Hf4Cr2ZnCd (Pmmm)

Hf4Cr2ZnCd was modelled from Ti2CrZn (P4/mmm) by replacing Ti by Hf, then making a 1 + 1 superlattice of Zn and Cd (100) planes.

We optimised the atoms and lattice with plane-wave r2SCAN in our DFT code, keeping the symmetry. For comparison we relaxed it with the hybrid HSE06 (our DFT code), PBEsol (our DFT code) and the machine-learned potential MACE-MPA-0.

Computing times, on virtual CPUs of a shared AMD EPYC server
Method | k-points | One run
r2SCAN (our DFT code) | 12×6×6 | 2.8 min on 1 CPU
r2SCAN (GPAW) | 12×6×6 | not given
PBEsol (our DFT code) | 12×6×6 | 81 s on 1 CPU
TM (VASP) | 12×6×6 | not given
r2SCAN+rVV10 (our DFT code) | 12×6×6 | 85 s on 1 CPU
HSE06 (our DFT code) | 11×6×6 | 91 s on 12 CPUs
MACE-MPA-0 | n/a | under 1 s on 1 CPU
One run is the wall time to compute the 8-atom cell from scratch, at fixed geometry with those k-points, plus any analysis of its bands, orbitals and charges, which differs between methods.

The properties listed below are for a state with no moment on Cr. HSE06 tends to make a metal's bands too wide and its moments too large, so a GGA is often nearer to measurement. The density of states is a broadened average over interpolated bands, and can be 20% or more from the value at the Fermi level itself.

The crystal is orthorhombic (Pmmm). Its primitive cell in extended XYZ format, in Å:
8
Lattice="3.2692 0 0 0 6.7391 0 0 0 6.5472" pbc="T T T"
Hf 0 5.237 6.503
Hf 0 5.237 3.318
Hf 0 1.502 6.503
Hf 0 1.502 3.318
Cr 1.635 0 1.637
Cr 1.635 0 4.91
Cd 1.635 3.37 1.637
Zn 1.635 3.37 4.91

At 0 K, PBEsol finds no imaginary vibration at the zone centre. In r2SCAN it is unstable against its elements.

Property | r2SCAN | HSE06 | PBEsol | MACE-MPA-0
Formation energy (eV/atom) | 0.050 | 0.212 | −0.006 | −0.019
Volume per atom (Å³) | 18.03 | 18.36 | 17.56 | 18.32
Bulk modulus (GPa) | n/a | n/a | 130 | 109
Density of states within 0.4 eV of E_F (states/eV per atom) | 0.94 | 0.60 | 1.01 | n/a
Shear modulus (GPa) | n/a | n/a | 49 | 51
Debye temperature from elasticity (K) | n/a | n/a | 263 | 268

It has no band gap in r2SCAN, and the states at the Fermi level are mainly Cr d and Hf d. It has none in HSE06 either.